Relaxed structures: Cu3Sn

Films of Cu3Sn with (100) faces were cut to different thicknesses. Each has the bulk's composition, and bare surfaces. The in-plane lattice was held at the bulk's, and all atoms relaxed.

The (100) surface of Cu3Sn (Pmmn), 4.3 Å film, relaxed in r2SCAN (VASP):
8
Lattice="5.4825 0 0 0 4.7864 0 0 0 15.1319" pbc="T T F"
Sn 2.741 1.572 6.236
Cu 0 1.59 6.571
Cu 1.311 3.986 6.587
Cu 4.172 3.986 6.587
Cu 1.43 0.8 8.545
Cu 4.052 0.8 8.545
Cu 2.741 3.196 8.56
Sn 0 3.214 8.896

The (100) surface of Cu3Sn (Pmmn), 6.4 Å film, relaxed in r2SCAN (VASP):
12
Lattice="5.4825 0 0 0 4.7864 0 0 0 17.2638" pbc="T T F"
Sn 2.741 1.652 6.24
Cu 0 1.414 6.572
Cu 1.422 4.052 6.552
Cu 4.061 4.052 6.552
Cu 1.477 0.795 8.632
Cu 4.005 0.795 8.632
Sn 0 3.185 8.632
Cu 2.741 3.196 8.632
Cu 0 1.414 10.691
Cu 1.422 4.052 10.712
Cu 4.061 4.052 10.712
Sn 2.741 1.652 11.024

The (100) surface of Cu3Sn (Pmmn), 8.5 Å film, relaxed in r2SCAN (VASP):
16
Lattice="5.4825 0 0 0 4.7864 0 0 0 19.3957" pbc="T T F"
Sn 2.741 1.629 6.28
Cu 1.444 4.041 6.528
Cu 4.039 4.041 6.528
Cu 0 1.359 6.569
Sn 0 3.172 8.54
Cu 1.444 0.773 8.647
Cu 4.038 0.773 8.647
Cu 2.741 3.254 8.666
Cu 0 1.532 10.73
Cu 1.297 4.013 10.749
Cu 4.185 4.013 10.749
Sn 2.741 1.614 10.856
Cu 2.741 3.427 12.827
Cu 1.297 0.745 12.867
Cu 4.185 0.745 12.867
Sn 0 3.157 13.116
